Computed properties of Ta2GeSn (P3m1)

Ta2GeSn was modelled from Si2GeSn (P3m1; itself made from Si by substitution) by replacing Si by Pb, then replacing Pb by Ta.

How was it computed?
PBE: plane-wave DFT (VASP), gave the structure

Computing times, on virtual CPUs of a shared server
Method | k-points | One run
PBE (VASP) | 11×11×4 | 80 s on 1 CPU
revTPSS (VASP) | 11×11×4 | 4.5 min on 1 CPU
One run is the wall time to compute the 4-atom cell from scratch, at fixed geometry with those k-points, plus any analysis of its bands, orbitals and charges, which differs between methods.

The cell's proportions changed by 44% as it relaxed. A machine-learned potential finds that this structure, once disturbed, distorts and gains at least 555 meV per atom. The density of states is a broadened average over interpolated bands, and can be 20% or more from the value at the Fermi level itself. The Fermi velocity is from interpolated bands, which at times puts it 10 to 20% too low.

Where are the atoms?
The crystal is trigonal (P3m1). Its primitive cell in POSCAR format:
Ta2GeSn
1.0
3.1907 0 0
-1.5953 -2.7632 0
0 0 -10.006
Ta Ge Sn
2 1 1
Direct
0.3333 0.6667 0.3929
0.6667 0.3333 0.5937
0.3333 0.6667 0.1251
0.6667 0.3333 0.8883

What does the calculation predict?
Formation energy (eV/atom): PBE gives 0.619
Volume per atom (Å³): PBE gives 22.05
Density of states at E_F (states/eV per atom): PBE gives 1.32
Mean Fermi velocity (10⁵ m/s): PBE gives 3.2

It has no band gap in PBE, and the states at the Fermi level are mainly Ta d. The machine-learned potential MACE-MPA-0 has no result, as it relaxes the parent to another structure.

What is known of its stability?
In PBE it is unstable against its elements.